Relaxed structures: BaSb2O6

Biaxial strain was applied to BaSb2O6 in the (0001) plane. Positive strain is tensile. The atoms and the rest of the lattice relaxed, so that the only stress is the imposed one.

BaSb2O6 (P-31m), -1.2% biaxial strain in the (0001) plane, relaxed in PBE:
{"group": "P-31m", "cell": {"a": 5.326, "c": 5.903}, "sites": [["Ba", "1a", 0, 0, 0], ["O", "6k", 0, 0.3823, 0.3061], ["Sb", "2d", "1/3", "2/3", 0.5]]}

BaSb2O6 (P-31m), +1.2% biaxial strain in the (0001) plane, relaxed in PBE:
{"group": "P-31m", "cell": {"a": 5.455, "c": 5.781}, "sites": [["Ba", "1a", 0, 0, 0], ["O", "6k", 0, 0.3871, 0.3038], ["Sb", "2d", "1/3", "2/3", 0.5]]}

BaSb2O6 (P-31m), +2.4% biaxial strain in the (0001) plane, relaxed in PBE:
{"group": "P-31m", "cell": {"a": 5.52, "c": 5.721}, "sites": [["Ba", "1a", 0, 0, 0], ["O", "6k", 0, 0.3889, 0.3026], ["Sb", "2d", "1/3", "2/3", 0.5]]}

BaSb2O6 (P-31m), +2.4% biaxial strain in the (0001) plane, other dimensions held, relaxed in PBE:
{"group": "P-31m", "cell": {"a": 5.52, "c": 5.841}, "sites": [["Ba", "1a", 0, 0, 0], ["O", "6k", 0, 0.3883, 0.3061], ["Sb", "2d", "1/3", "2/3", 0.5]]}
